Relaxed structures: SrSnO3

The crystal structure of SrSnO3 was changed from Pm-3m to Imma, I4/mcm or Pnma. The composition was held, and the atoms and the lattice relaxed within each structure's symmetry.

SrSnO3 (Pm-3m), unstable to distortion according to a learned potential, relaxed in PBEsol+D3(BJ) (VASP):
{"group": "Pm-3m", "cell": {"a": 4.044}, "sites": [["O", "3d", 0, 0, 0.5], ["Sn", "1a", 0, 0, 0], ["Sr", "1b", 0.5, 0.5, 0.5]]}

SrSnO3 (Imma), relaxed in PBEsol+D3(BJ) (VASP):
{"group": "Imma", "cell": {"a": 5.683, "b": 8.006, "c": 5.748}, "sites": [["O", "4e", 0, 0.25, 0.5813], ["O", "8g", 0.25, 0.0454, 0.25], ["Sn", "4b", 0, 0, 0.5], ["Sr", "4e", 0, 0.25, 0.0092]]}

SrSnO3 (I4/mcm), unstable to distortion according to a learned potential, relaxed in PBEsol+D3(BJ) (VASP):
{"group": "I4/mcm", "cell": {"a": 5.634, "c": 8.22}, "sites": [["O", "4a", 0, 0, 0.25], ["O", "8h", 0.1912, 0.3088, 0.5], ["Sn", "4c", 0, 0, 0], ["Sr", "4b", 0, 0.5, 0.25]]}

SrSnO3 (Pnma), relaxed in PBEsol+D3(BJ) (VASP):
{"group": "Pnma", "cell": {"a": 5.713, "b": 8.045, "c": 5.686}, "sites": [["O", "4c", 0.0176, 0.75, 0.575], ["O", "8d", 0.2135, 0.5396, 0.2128], ["Sn", "4b", 0, 0, 0.5], ["Sr", "4c", 0.0335, 0.25, 0.9926]]}
